Relaxed structures: Cu2HgSnS4

In Cu2HgSnS4, a fraction x of the Cu atoms was replaced by Ag. Every composition used one cell of 8 atoms with 2 of these sites, and the atoms and the lattice relaxed.

Cu2HgSnS4 (I-42m), relaxed in vdW-DF3-opt1 (Quantum ESPRESSO):
{"group": "I-42m", "cell": {"a": 5.565, "c": 10.926}, "sites": [["Cu", "4d", 0, 0.5, 0.25], ["Hg", "2a", 0, 0, 0], ["S", "8i", 0.2415, 0.2415, 0.6432], ["Sn", "2b", 0, 0, 0.5]]}

Cu2HgSnS4 (I-42m), relaxed in PBEsol+D3(BJ) (GPAW):
{"group": "I-42m", "cell": {"a": 5.495, "c": 10.77}, "sites": [["Cu", "4d", 0, 0.5, 0.25], ["Hg", "2a", 0, 0, 0], ["S", "8i", 0.2418, 0.2418, 0.6427], ["Sn", "2b", 0, 0, 0.5]]}

Cu2HgSnS4 (I-42m), relaxed in PBE0-1/3 (VASP):
{"group": "I-42m", "cell": {"a": 5.632, "c": 11.0}, "sites": [["Cu", "4d", 0, 0.5, 0.25], ["Hg", "2a", 0, 0, 0], ["S", "8i", 0.2379, 0.2379, 0.6355], ["Sn", "2b", 0, 0, 0.5]]}

CuAgHgSnS4 (I-4), relaxed in vdW-DF3-opt1 (Quantum ESPRESSO):
{"group": "I-4", "cell": {"a": 5.717, "c": 11.071}, "sites": [["Ag", "2d", 0, 0.5, 0.75], ["Cu", "2c", 0, 0.5, 0.25], ["Hg", "2a", 0, 0, 0], ["S", "8g", 0.2224, 0.7418, 0.3651], ["Sn", "2b", 0, 0, 0.5]]}

CuAgHgSnS4 (I-4), relaxed in PBEsol+D3(BJ) (GPAW):
{"group": "I-4", "cell": {"a": 5.636, "c": 10.94}, "sites": [["Ag", "2d", 0, 0.5, 0.75], ["Cu", "2c", 0, 0.5, 0.25], ["Hg", "2a", 0, 0, 0], ["S", "8g", 0.2242, 0.7425, 0.3651], ["Sn", "2b", 0, 0, 0.5]]}

CuAgHgSnS4 (I-4), relaxed in r2SCAN+D3(BJ)-ATM (our DFT code):
{"group": "I-4", "cell": {"a": 5.715, "c": 11.091}, "sites": [["Ag", "2d", 0, 0.5, 0.75], ["Cu", "2c", 0, 0.5, 0.25], ["Hg", "2a", 0, 0, 0], ["S", "8g", 0.2201, 0.7425, 0.3674], ["Sn", "2b", 0, 0, 0.5]]}

CuAgHgSnS4 (I-4), relaxed in PBE0-1/3 (VASP):
{"group": "I-4", "cell": {"a": 5.704, "c": 11.288}, "sites": [["Ag", "2d", 0, 0.5, 0.75], ["Cu", "2c", 0, 0.5, 0.25], ["Hg", "2a", 0, 0, 0], ["S", "8g", 0.221, 0.7462, 0.3719], ["Sn", "2b", 0, 0, 0.5]]}

CuAgHgSnS4 (I-4), relaxed in LDA (CP2K):
{"group": "I-4", "cell": {"a": 5.625, "c": 10.972}, "sites": [["Ag", "2d", 0, 0.5, 0.75], ["Cu", "2c", 0, 0.5, 0.25], ["Hg", "2a", 0, 0, 0], ["S", "8g", 0.2231, 0.7422, 0.3654], ["Sn", "2b", 0, 0, 0.5]]}

Ag2HgSnS4 (I-42m), relaxed in vdW-DF3-opt1 (Quantum ESPRESSO):
{"group": "I-42m", "cell": {"a": 5.748, "c": 11.736}, "sites": [["Ag", "4d", 0, 0.5, 0.25], ["Hg", "2a", 0, 0, 0], ["S", "8i", 0.2396, 0.2396, 0.6254], ["Sn", "2b", 0, 0, 0.5]]}

Ag2HgSnS4 (I-42m), relaxed in PBEsol+D3(BJ) (GPAW):
{"group": "I-42m", "cell": {"a": 5.672, "c": 11.569}, "sites": [["Ag", "4d", 0, 0.5, 0.25], ["Hg", "2a", 0, 0, 0], ["S", "8i", 0.2402, 0.2402, 0.626], ["Sn", "2b", 0, 0, 0.5]]}

Ag2HgSnS4 (I-42m), relaxed in r2SCAN+D3(BJ)-ATM (our DFT code):
{"group": "I-42m", "cell": {"a": 5.73, "c": 11.892}, "sites": [["Ag", "4d", 0, 0.5, 0.25], ["Hg", "2a", 0, 0, 0], ["S", "8i", 0.2382, 0.2382, 0.6226], ["Sn", "2b", 0, 0, 0.5]]}

Ag2HgSnS4 (I-42m), relaxed in PBE0-1/3 (VASP):
{"group": "I-42m", "cell": {"a": 5.729, "c": 12.036}, "sites": [["Ag", "4d", 0, 0.5, 0.25], ["Hg", "2a", 0, 0, 0], ["S", "8i", 0.237, 0.237, 0.6195], ["Sn", "2b", 0, 0, 0.5]]}
